Relaxed structures: MoSiC2

Superlattices of MoSiC2 and WSiC2 were built with (0001) interfaces. Each has n planes of Mo and then n of W, and n was varied. Indices refer to the conventional cell of the ordered crystal (P63mc). Each stands free: its atoms and lattice relaxed, so the two kinds of layer share one in-plane lattice. The two pure crystals are given unstrained, in the same structure.

MoWSi2C4 (P3m1), 1 + 1 superlattice, relaxed in LDA (GPAW):
{"group": "P3m1", "cell": {"a": 3.069, "c": 11.058}, "sites": [["C", "1a", 0, 0, 0.0148], ["C", "1a", 0, 0, 0.5146], ["C", "1b", "1/3", "2/3", 0.7413], ["C", "1c", "2/3", "1/3", 0.2409], ["Mo", "1c", "2/3", "1/3", 0.4311], ["Si", "1a", 0, 0, 0.1906], ["Si", "1a", 0, 0, 0.6881], ["W", "1b", "1/3", "2/3", 0.9306]]}

MoWSi2C4 (P3m1), 2 + 2 superlattice, relaxed in LDA (GPAW):
{"group": "P3m1", "cell": {"a": 3.069, "c": 22.115}, "sites": [["C", "1a", 0, 0, 0.0076], ["C", "1a", 0, 0, 0.2568], ["C", "1a", 0, 0, 0.5072], ["C", "1a", 0, 0, 0.7579], ["C", "1b", "1/3", "2/3", 0.3702], ["C", "1b", "1/3", "2/3", 0.8709], ["C", "1c", "2/3", "1/3", 0.1206], ["C", "1c", "2/3", "1/3", 0.6206], ["Mo", "1b", "1/3", "2/3", 0.9659], ["Mo", "1c", "2/3", "1/3", 0.2153], ["Si", "1a", 0, 0, 0.0947], ["Si", "1a", 0, 0, 0.3437], ["Si", "1a", 0, 0, 0.5946], ["Si", "1a", 0, 0, 0.8456], ["W", "1b", "1/3", "2/3", 0.4649], ["W", "1c", "2/3", "1/3", 0.7155]]}
